Relaxed structures: GaAlB2N4

Films of GaAlB2N4 with (010) faces were cut to different thicknesses. Each has the bulk's composition, and bare surfaces. Indices refer to the conventional cell of the ordered crystal (Cm). The in-plane lattice was held at the bulk's, and all atoms relaxed.

The (010) surface of GaAlB2N4 (Cm), 4.2 Å film, relaxed in PBEsol (VASP):
24
Lattice="9.328 -0.0003 0 -0.0906 5.0141 0 0 0 15.8266" pbc="T T F"
N 5.238 0.465 6.395
N 7.43 4.277 6.373
Ga 2.401 0.844 6.49
N 0.567 1.149 6.59
N 2.981 4.119 6.616
Al 9.178 4.458 6.573
B 6.663 0.389 6.718
B 4.414 4.3 6.791
N 6.989 1.319 7.913
Al 4.856 1.614 7.913
B 0.501 1.842 7.913
N 2.989 1.949 7.913
Ga 6.959 3.214 7.913
N 0.727 3.357 7.913
B 2.424 3.398 7.913
N 5.048 3.471 7.913
B 4.414 4.3 9.036
B 6.663 0.389 9.109
N 0.567 1.149 9.237
N 2.981 4.119 9.211
Ga 2.401 0.844 9.337
Al 9.178 4.458 9.253
N 5.238 0.465 9.431
N 7.43 4.277 9.454

The (010) surface of GaAlB2N4 (Cm), 5.7 Å film, relaxed in PBEsol (VASP):
32
Lattice="9.328 -0.0003 0 -0.0906 5.0141 0 0 0 17.2399" pbc="T T F"
N 7.372 4.331 6.289
N 0.489 1.003 6.39
Al 9.14 4.321 6.422
Ga 2.283 0.78 6.564
N 5.345 0.555 6.703
B 6.806 0.512 6.786
N 3.06 4.179 6.85
B 4.468 4.384 7.081
B 0.017 1.675 7.686
N 0.633 3.217 7.693
N 7.532 1.483 7.767
Ga 6.919 3.302 7.779
N 2.889 1.885 7.916
B 2.333 3.29 7.897
Al 4.702 1.693 7.993
N 5.062 3.502 8.154
N 0.443 0.995 9.086
Al -0.008 4.2 9.247
B 7.043 0.783 9.343
N 7.508 4.392 9.324
N 5.343 0.71 9.547
Ga 2.301 0.796 9.461
N 2.823 3.991 9.472
B 4.636 4.182 9.554
B 9.177 1.877 10.159
N 7.769 1.671 10.39
B 2.096 3.019 10.454
N 0.636 3.062 10.536
Ga 6.902 3.286 10.676
Al 4.521 1.815 10.818
N 5.108 3.51 10.85
N 2.753 1.824 10.951

The (010) surface of GaAlB2N4 (Cm), 7.1 Å film, relaxed in PBEsol (VASP):
40
Lattice="9.328 -0.0003 0 -0.0906 5.0141 0 0 0 18.6532" pbc="T T F"
N 7.391 4.284 6.299
Ga 2.244 0.822 6.53
Al 9.139 4.301 6.538
N 5.377 0.554 6.566
N 0.445 0.989 6.599
B 6.822 0.462 6.784
N 3.042 4.225 6.763
B 4.472 4.398 6.936
N 2.898 1.949 7.845
N 0.63 3.222 7.819
Ga 6.93 3.258 7.806
N 7.519 1.425 7.904
B -0.014 1.674 7.895
Al 4.708 1.685 7.852
B 2.353 3.364 7.915
N 5.053 3.492 8.003
N 5.317 0.677 9.327
B 6.98 0.681 9.327
Ga 2.305 0.915 9.327
N 0.405 1.054 9.327
N 2.823 4.07 9.327
Al 0.012 4.198 9.327
B 4.597 4.192 9.327
N 7.502 4.278 9.327
N 5.053 3.492 10.65
N 7.519 1.425 10.749
B 2.353 3.364 10.739
B -0.014 1.674 10.758
Al 4.708 1.685 10.801
N 2.898 1.949 10.809
N 0.63 3.222 10.834
Ga 6.93 3.258 10.847
B 4.472 4.398 11.717
B 6.822 0.462 11.869
N 3.042 4.225 11.89
N 5.377 0.554 12.087
Ga 2.244 0.822 12.123
N 0.445 0.989 12.054
Al 9.139 4.301 12.115
N 7.391 4.284 12.354
